Relaxed structures: SrZn2In

One point defect at a time was put into SrZn2In: Zn vacancy (6-fold site); B interstitial. The perfect cell has 32 atoms. Its lattice was held, and the atoms relaxed.

SrZn2In (R3m), relaxed in r2SCAN+D3(BJ)-ATM:
{"group": "R3m", "cell": {"a": 4.389, "c": 17.757}, "sites": [["In", "3a", 0, 0, 0.2036], ["Sr", "3a", 0, 0, 0.9994], ["Zn", "3a", 0, 0, 0.4614], ["Zn", "3a", 0, 0, 0.7955]]}

A neutral Zn vacancy (6-fold site) in SrZn2In (R3m), 32-atom cell, relaxed in r2SCAN:
{"group": "R3m", "cell": {"a": 8.819, "c": 35.767}, "sites": [["In", "3a", 0, 0, 0.1018], ["In", "3a", 0, 0, 0.6016], ["In", "9b", 0.0128, 0.5064, 0.5985], ["In", "9b", 0.1679, 0.3358, 0.4351], ["Sr", "3a", 0, 0, 0.4996], ["Sr", "3a", 0, 0, 0.999], ["Sr", "9b", 0.0031, 0.5016, 0.9992], ["Sr", "9b", 0.1682, 0.3364, 0.8333], ["Zn", "3a", 0, 0, 0.2386], ["Zn", "3a", 0, 0, 0.3974], ["Zn", "3a", 0, 0, 0.7289], ["Zn", "9b", 0.0001, 0.5, 0.8983], ["Zn", "9b", 0.0002, 0.5001, 0.7306], ["Zn", "9b", 0.0046, 0.5023, 0.2324], ["Zn", "9b", 0.1668, 0.3335, 0.7308]]}

A neutral Zn vacancy (6-fold site) in SrZn2In (R3m), 32-atom cell, relaxed in PBEsol:
{"group": "R3m", "cell": {"a": 8.758, "c": 35.193}, "sites": [["In", "3a", 0, 0, 0.398], ["In", "3a", 0, 0, 0.8978], ["In", "9b", 0.0031, 0.5015, 0.8977], ["In", "9b", 0.1735, 0.347, 0.734], ["Sr", "3a", 0, 0, 0.0007], ["Sr", "3a", 0, 0, 0.5003], ["Sr", "9b", 0.0033, 0.5016, 0.4998], ["Sr", "9b", 0.1686, 0.3372, 0.3342], ["Zn", "3a", 0, 0, 0.2718], ["Zn", "3a", 0, 0, 0.6028], ["Zn", "3a", 0, 0, 0.7623], ["Zn", "9b", 0.0001, 0.5, 0.603], ["Zn", "9b", 0.1667, 0.3334, 0.6028], ["Zn", "9b", 0.1669, 0.3337, 0.4354], ["Zn", "9b", 0.168, 0.336, 0.1014]]}

A neutral Zn vacancy (6-fold site) in SrZn2In (R3m), 32-atom cell, relaxed in r2SCAN+D3(BJ)-ATM:
{"group": "R3m", "cell": {"a": 8.779, "c": 35.514}, "sites": [["In", "3a", 0, 0, 0.102], ["In", "3a", 0, 0, 0.6018], ["In", "9b", 0.0134, 0.5067, 0.5987], ["In", "9b", 0.168, 0.336, 0.4352], ["Sr", "3a", 0, 0, 0.4995], ["Sr", "3a", 0, 0, 0.999], ["Sr", "9b", 0.0035, 0.5017, 0.9991], ["Sr", "9b", 0.1681, 0.3362, 0.8333], ["Zn", "3a", 0, 0, 0.2389], ["Zn", "3a", 0, 0, 0.3973], ["Zn", "3a", 0, 0, 0.7288], ["Zn", "9b", 0.0001, 0.5001, 0.8982], ["Zn", "9b", 0.0001, 0.5001, 0.7307], ["Zn", "9b", 0.0041, 0.5021, 0.2324], ["Zn", "9b", 0.1668, 0.3336, 0.7306]]}

A neutral B interstitial in SrZn2In (R3m), 32-atom cell, relaxed in r2SCAN:
{"group": "R3m", "cell": {"a": 8.819, "c": 35.767}, "sites": [["B", "3a", 0, 0, 0.2174], ["In", "3a", 0, 0, 0.1085], ["In", "3a", 0, 0, 0.6072], ["In", "9b", 0.0009, 0.5004, 0.11], ["In", "9b", 0.0222, 0.5111, 0.6108], ["Sr", "3a", 0, 0, 0.0109], ["Sr", "3a", 0, 0, 0.5083], ["Sr", "9b", 0.1676, 0.3352, 0.341], ["Sr", "9b", 0.1696, 0.3392, 0.84], ["Zn", "3a", 0, 0, 0.2795], ["Zn", "3a", 0, 0, 0.4052], ["Zn", "3a", 0, 0, 0.7398], ["Zn", "3a", 0, 0, 0.9012], ["Zn", "9b", 0.0014, 0.5007, 0.4057], ["Zn", "9b", 0.0039, 0.5019, 0.2375], ["Zn", "9b", 0.0375, 0.5188, 0.9016], ["Zn", "9b", 0.1671, 0.3342, 0.0738]]}

A neutral B interstitial in SrZn2In (R3m), 32-atom cell, relaxed in PBEsol:
33
Lattice="-8.7575 0 0 4.3788 -7.5842 0 4.3788 2.5281 11.731" pbc="T T T"
Sr -6.502 -3.754 0.05
Zn -2.123 -6.282 2.125
Zn 2.256 -6.291 2.186
Zn -4.307 -5.021 2.227
Zn 0.061 -5.021 2.228
Zn -4.304 -2.485 2.186
Zn 0.058 -2.485 2.186
Zn -6.502 -1.22 2.227
Zn -2.123 -1.226 2.226
In -2.123 -3.767 3.531
In 2.256 -3.754 3.502
In -4.324 0.045 3.531
In 0.078 0.045 3.53
Sr 2.256 -6.242 5.748
Sr -4.346 -2.509 5.748
Sr 0.101 -2.509 5.748
Sr -2.123 -6.282 5.799
B 2.256 -3.754 7.289
Zn 0.324 -4.869 7.904
Zn 4.187 -4.869 7.904
Zn 2.256 -1.523 7.904
Zn -2.123 -1.226 7.86
Zn -2.123 -3.79 7.98
Zn -4.344 0.056 7.98
Zn 0.098 0.057 7.98
In 2.256 1.303 9.297
In -0.092 -2.399 9.428
In 4.603 -2.398 9.428
In -2.123 1.12 9.428
Zn 2.256 -3.754 9.522
Sr 0.046 -5.029 11.649
Sr 4.465 -5.029 11.649
Sr 2.256 -1.203 11.649

A neutral B interstitial in SrZn2In (R3m), 32-atom cell, relaxed in r2SCAN+D3(BJ)-ATM:
{"group": "R3m", "cell": {"a": 8.779, "c": 35.514}, "sites": [["B", "3a", 0, 0, 0.2172], ["In", "3a", 0, 0, 0.1087], ["In", "3a", 0, 0, 0.6073], ["In", "9b", 0.0012, 0.5006, 0.1101], ["In", "9b", 0.0224, 0.5112, 0.6109], ["Sr", "3a", 0, 0, 0.0109], ["Sr", "3a", 0, 0, 0.5082], ["Sr", "9b", 0.168, 0.336, 0.341], ["Sr", "9b", 0.1692, 0.3385, 0.8399], ["Zn", "3a", 0, 0, 0.2798], ["Zn", "3a", 0, 0, 0.4048], ["Zn", "3a", 0, 0, 0.74], ["Zn", "3a", 0, 0, 0.901], ["Zn", "9b", 0.0014, 0.5007, 0.4056], ["Zn", "9b", 0.0041, 0.502, 0.2375], ["Zn", "9b", 0.0371, 0.5186, 0.9016], ["Zn", "9b", 0.1671, 0.3342, 0.0738]]}
